Magnetic moments of MnSbO4 (C2221)

The starting structure is Materials Project mp-1280914.

Method
VASP relaxed the atoms and the lattice in PBE+U, with PBE PAW potentials (O, Mn_pv, Sb), a 520 eV cutoff, Gaussian smearing of 0.05 eV, U = 3.9 eV on Mn d and 5×4×5 k-points along the computed cell's own vectors. r2SCAN was run once at that geometry, with no U, from the same starting spins. The spins are collinear and spin–orbit coupling is left out, so no moment has an orbital part. An atom's moment is the part within a sphere round it, so the atoms' moments needn't add up to the cell's. In a test, such moments on V to Ni lay typically 0.2 to 0.4 μB from measured ordered moments. In a test, a search of spin orders like the one below ended with antiparallel spins for three in four known antiferromagnets, and with parallel ones for seven in eight ferromagnets.

Computing times, on virtual CPUs of a shared server
Method | k-points | Work | Runs | Total CPU time
PBE+U (VASP) | 5×4×5 | 1 cell of 12 atoms, relaxed | 5 | 80 min
r2SCAN (VASP) | 5×4×5 | 1 cell of 12 atoms, fixed geometry | 1 | 16 min
A total includes any relaxation, mostly from another method's geometry, and further runs for band edges, spin states, other properties or references, whose cells and meshes can differ.

The PBE+U formation energy is against the pure elements, each relaxed by the same method but with no U on Mn. It includes the fitted corrections of Wang et al. (2021) that the Materials Project uses: −0.687 eV for each O and −1.668 eV for each Mn. In a test on known compounds, such values lay typically 0.05 eV per atom from measured enthalpies, and over 0.18 in one case of ten. It doesn't show whether the crystal is stable against other compounds.

Structure
The crystal is orthorhombic (C2221). Its 12-atom cell in POSCAR format:
MnSbO4
1.0
5.6551 0 -0.0056
0 5.653 0
-2.8227 0 4.8894
O Mn Sb
8 2 2
Direct
0.9524 0.2702 0.902
0.4495 0.7298 0.902
0.5505 0.2298 0.098
0.0476 0.7702 0.098
0.55 0 0.6001
0.0331 0.5 0.5662
0.45 0.5 0.3999
0.9669 0 0.4338
0.7652 0 0.0304
0.2348 0.5 0.9696
0.7412 0.25 0.5
0.2588 0.75 0.5

Spin moments in μB, in the same order of atoms:
PBE+U: −0.01 −0.01 −0.01 −0.01 0.00 −0.04 0.00 −0.04 3.93 3.93 0.02 0.02
r2SCAN: 0.02 0.02 0.02 0.02 0.01 −0.01 0.01 −0.01 3.80 3.80 0.02 0.02

Results
Net spin moment of the 12-atom cell: PBE+U gives 8.00 μB, r2SCAN gives 8.00 μB
Formation energy: PBE+U gives −1.901 eV/atom
Volume: PBE+U gives 13.02 Å³ per atom

In PBE+U the state given has parallel spins, and a gap at the computed k-points. Its spins started with sizes of 5 μB on Mn. The crystal was first relaxed from a start with parallel spins, and two other patterns of signs were then tried at that geometry. The first state is the one given. The nearest other had antiparallel spins that cancel, and lay 3 meV per atom of Mn above it. So small a difference leaves the true order open. The relaxation kept the symmetry of the atoms and their starting spins. Any distortions of under 0.02 Å were then averaged out. The crystal started in the space group P21 and ended in C2221.